Relaxed structures: Ta4B3Sn

One point defect at a time was put into Ta4B3Sn: B vacancy (site 2 of 2); Ta vacancy (3-fold site); Ta vacancy (6-fold site). The perfect cell has 48 atoms. Its lattice was held, and the atoms relaxed.

Ta4B3Sn (P63/mmc), relaxed in r2SCAN:
{"group": "P6_3/mmc", "cell": {"a": 3.271, "c": 24.327}, "sites": [["B", "2a", 0, 0, 0], ["B", "4f", "1/3", "2/3", 0.6084], ["Sn", "2c", "1/3", "2/3", 0.25], ["Ta", "4e", 0, 0, 0.157], ["Ta", "4f", "1/3", "2/3", 0.0527]]}

Ta4B3Sn (P63/mmc), relaxed in PBEsol:
{"group": "P6_3/mmc", "cell": {"a": 3.251, "c": 24.251}, "sites": [["B", "2a", 0, 0, 0], ["B", "4f", "1/3", "2/3", 0.1081], ["Sn", "2d", "1/3", "2/3", 0.75], ["Ta", "4e", 0, 0, 0.1571], ["Ta", "4f", "1/3", "2/3", 0.5528]]}

A neutral B vacancy (site 2 of 2) in Ta4B3Sn (P63/mmc), 48-atom cell, relaxed in r2SCAN:
{"group": "P31m", "cell": {"a": 5.666, "c": 24.327}, "sites": [["B", "1a", 0, 0, 0.8911], ["B", "2b", "1/3", "2/3", 0.609], ["B", "2b", "1/3", "2/3", 0.891], ["B", "3c", 0, 0.3334, 0.1083], ["B", "3c", 0, 0.3338, 0.3924], ["B", "3c", 0, 0.6668, 0.9997], ["B", "3c", 0, 0.6675, 0.5013], ["Sn", "1a", 0, 0, 0.2502], ["Sn", "2b", "1/3", "2/3", 0.2504], ["Sn", "3c", 0, 0.3376, 0.749], ["Ta", "1a", 0, 0, 0.0525], ["Ta", "1a", 0, 0, 0.4492], ["Ta", "2b", "1/3", "2/3", 0.0524], ["Ta", "2b", "1/3", "2/3", 0.4471], ["Ta", "3c", 0, 0.3333, 0.9469], ["Ta", "3c", 0, 0.3463, 0.5533], ["Ta", "3c", 0, 0.6669, 0.1569], ["Ta", "3c", 0, 0.6676, 0.3437], ["Ta", "3c", 0, 0.6676, 0.8425], ["Ta", "3c", 0, 0.6743, 0.6558]]}

A neutral B vacancy (site 2 of 2) in Ta4B3Sn (P63/mmc), 48-atom cell, relaxed in PBEsol:
{"group": "P31m", "cell": {"a": 5.631, "c": 24.251}, "sites": [["B", "1a", 0, 0, 0.8914], ["B", "2b", "1/3", "2/3", 0.6088], ["B", "2b", "1/3", "2/3", 0.8912], ["B", "3c", 0, 0.3335, 0.108], ["B", "3c", 0, 0.3336, 0.3926], ["B", "3c", 0, 0.6668, 0.9997], ["B", "3c", 0, 0.6672, 0.5012], ["Sn", "1a", 0, 0, 0.2502], ["Sn", "2b", "1/3", "2/3", 0.2504], ["Sn", "3c", 0, 0.3374, 0.749], ["Ta", "1a", 0, 0, 0.0526], ["Ta", "1a", 0, 0, 0.449], ["Ta", "2b", "1/3", "2/3", 0.0525], ["Ta", "2b", "1/3", "2/3", 0.4471], ["Ta", "3c", 0, 0.3333, 0.9469], ["Ta", "3c", 0, 0.345, 0.5533], ["Ta", "3c", 0, 0.6669, 0.157], ["Ta", "3c", 0, 0.6673, 0.3436], ["Ta", "3c", 0, 0.6676, 0.8423], ["Ta", "3c", 0, 0.6746, 0.656]]}

A neutral Ta vacancy (3-fold site) in Ta4B3Sn (P63/mmc), 48-atom cell, relaxed in r2SCAN:
{"group": "P31m", "cell": {"a": 5.666, "c": 24.327}, "sites": [["B", "1a", 0, 0, 0.0013], ["B", "1a", 0, 0, 0.5001], ["B", "2b", "1/3", "2/3", 0], ["B", "2b", "1/3", "2/3", 0.5001], ["B", "3c", 0, 0.3331, 0.8915], ["B", "3c", 0, 0.3335, 0.6084], ["B", "3c", 0, 0.6671, 0.3916], ["B", "3c", 0, 0.6689, 0.1101], ["Sn", "3c", 0, 0.3273, 0.2491], ["Sn", "3c", 0, 0.6667, 0.7498], ["Ta", "1a", 0, 0, 0.3425], ["Ta", "1a", 0, 0, 0.6568], ["Ta", "1a", 0, 0, 0.8426], ["Ta", "2b", "1/3", "2/3", 0.1555], ["Ta", "2b", "1/3", "2/3", 0.3438], ["Ta", "2b", "1/3", "2/3", 0.6568], ["Ta", "2b", "1/3", "2/3", 0.8425], ["Ta", "3c", 0, 0.3316, 0.0529], ["Ta", "3c", 0, 0.3333, 0.4477], ["Ta", "3c", 0, 0.6662, 0.9467], ["Ta", "3c", 0, 0.6667, 0.5528]]}

A neutral Ta vacancy (3-fold site) in Ta4B3Sn (P63/mmc), 48-atom cell, relaxed in PBEsol:
{"group": "P31m", "cell": {"a": 5.631, "c": 24.251}, "sites": [["B", "1a", 0, 0, 0.0015], ["B", "1a", 0, 0, 0.4998], ["B", "2b", "1/3", "2/3", 0.0003], ["B", "2b", "1/3", "2/3", 0.4999], ["B", "3c", 0, 0.3333, 0.892], ["B", "3c", 0, 0.3334, 0.608], ["B", "3c", 0, 0.6669, 0.3915], ["B", "3c", 0, 0.6739, 0.1106], ["Sn", "3c", 0, 0.326, 0.2486], ["Sn", "3c", 0, 0.6667, 0.7499], ["Ta", "1a", 0, 0, 0.342], ["Ta", "1a", 0, 0, 0.6569], ["Ta", "1a", 0, 0, 0.8427], ["Ta", "2b", "1/3", "2/3", 0.1559], ["Ta", "2b", "1/3", "2/3", 0.3431], ["Ta", "2b", "1/3", "2/3", 0.6569], ["Ta", "2b", "1/3", "2/3", 0.8428], ["Ta", "3c", 0, 0.3332, 0.0532], ["Ta", "3c", 0, 0.3334, 0.4473], ["Ta", "3c", 0, 0.6668, 0.5527], ["Ta", "3c", 0, 0.6669, 0.947]]}

A neutral Ta vacancy (6-fold site) in Ta4B3Sn (P63/mmc), 48-atom cell, relaxed in r2SCAN:
{"group": "P31m", "cell": {"a": 5.666, "c": 24.327}, "sites": [["B", "1a", 0, 0, 0.6083], ["B", "1a", 0, 0, 0.894], ["B", "2b", "1/3", "2/3", 0.6083], ["B", "2b", "1/3", "2/3", 0.8924], ["B", "3c", 0, 0.3332, 0.3911], ["B", "3c", 0, 0.3381, 0.1085], ["B", "3c", 0, 0.6667, 0.4998], ["B", "3c", 0, 0.6793, 0.0035], ["Sn", "1a", 0, 0, 0.25], ["Sn", "2b", "1/3", "2/3", 0.2484], ["Sn", "3c", 0, 0.3333, 0.7503], ["Ta", "1a", 0, 0, 0.4471], ["Ta", "2b", "1/3", "2/3", 0.0526], ["Ta", "2b", "1/3", "2/3", 0.4471], ["Ta", "3c", 0, 0.3329, 0.9474], ["Ta", "3c", 0, 0.3333, 0.5525], ["Ta", "3c", 0, 0.6667, 0.6568], ["Ta", "3c", 0, 0.6667, 0.3428], ["Ta", "3c", 0, 0.6672, 0.8433], ["Ta", "3c", 0, 0.6792, 0.1542]]}

A neutral Ta vacancy (6-fold site) in Ta4B3Sn (P63/mmc), 48-atom cell, relaxed in PBEsol:
{"group": "P31m", "cell": {"a": 5.631, "c": 24.251}, "sites": [["B", "1a", 0, 0, 0.6081], ["B", "1a", 0, 0, 0.8947], ["B", "2b", "1/3", "2/3", 0.6081], ["B", "2b", "1/3", "2/3", 0.8929], ["B", "3c", 0, 0.3332, 0.3911], ["B", "3c", 0, 0.3334, 0.1072], ["B", "3c", 0, 0.6667, 0.4996], ["B", "3c", 0, 0.6855, 0.0045], ["Sn", "1a", 0, 0, 0.2494], ["Sn", "2b", "1/3", "2/3", 0.2481], ["Sn", "3c", 0, 0.3337, 0.7505], ["Ta", "1a", 0, 0, 0.4468], ["Ta", "2b", "1/3", "2/3", 0.0528], ["Ta", "2b", "1/3", "2/3", 0.4468], ["Ta", "3c", 0, 0.3333, 0.5525], ["Ta", "3c", 0, 0.3353, 0.9478], ["Ta", "3c", 0, 0.6667, 0.6571], ["Ta", "3c", 0, 0.6669, 0.3422], ["Ta", "3c", 0, 0.6681, 0.8437], ["Ta", "3c", 0, 0.6765, 0.1542]]}
